Computed properties of Sc6BiSb2Se3 (C2/m)

Sc6BiSb2Se3 was derived from Sc2BiSe (R-3m) by replacing 66.7% of the Bi by Sb in an ordered pattern.

Method
r2SCAN: meta-GGA DFT, gave the structure
PBEsol: plane-wave DFT, relaxed for itself
r2SCAN+D3(BJ)+SOC: meta-GGA DFT, relaxed for itself
PET-MAD-S 1.6: machine-learned potential, relaxed for itself

Computing times, on virtual CPUs of a shared AMD EPYC server
Method | k-points | One run
r2SCAN | 5×5×5 | 92 s on 1 CPU
PBEsol | 5×5×5 | 52 s on 1 CPU
r2SCAN+D3(BJ)+SOC | 5×5×5 | 2.1 min on 4 CPUs
PET-MAD-S 1.6 | n/a | under 1 s on 1 CPU
One run is the wall time to compute the 12-atom cell from scratch, at fixed geometry with those k-points, plus any analysis of its bands, orbitals and charges, which differs between methods.

The density of states is a broadened average over interpolated bands, and can be 20% or more from the value at the Fermi level itself.

Properties
Property | r2SCAN | PBEsol | r2SCAN+D3(BJ)+SOC | PET-MAD-S 1.6
Formation energy (eV/atom) | −1.416 | −1.281 | −1.449 | −1.410
Volume per atom (Å³) | 23.09 | 22.19 | 22.59 | 23.08
Bulk modulus (GPa) | 75 | 78 | n/a | 67
Density of states within 0.4 eV of E_F (states/eV per atom) | 0.49 | 0.48 | 0.48 | n/a
Shear modulus (GPa) | 46 | 45 | n/a | 42
Debye temperature from elasticity (K) | 328 | 323 | n/a | 313

It has no band gap in r2SCAN, and the states at the Fermi level are mainly Sc d.

Stability
At 0 K, PBEsol finds no imaginary vibration at the zone centre.

Structure
Monoclinic, C2/m (No. 12), with a = 6.946 Å, b = 12.033 Å, c = 7.023 Å, β = 109.3°
Sc 8j (0.259, 0.1696, 0.267), 4i (0.250, 0, 0.733)
Se 4h (0, 0.1651, 1/2), 2d (0, 1/2, 1/2)
Sb 4g (0, 0.3331, 0)
Bi 2a (0, 0, 0)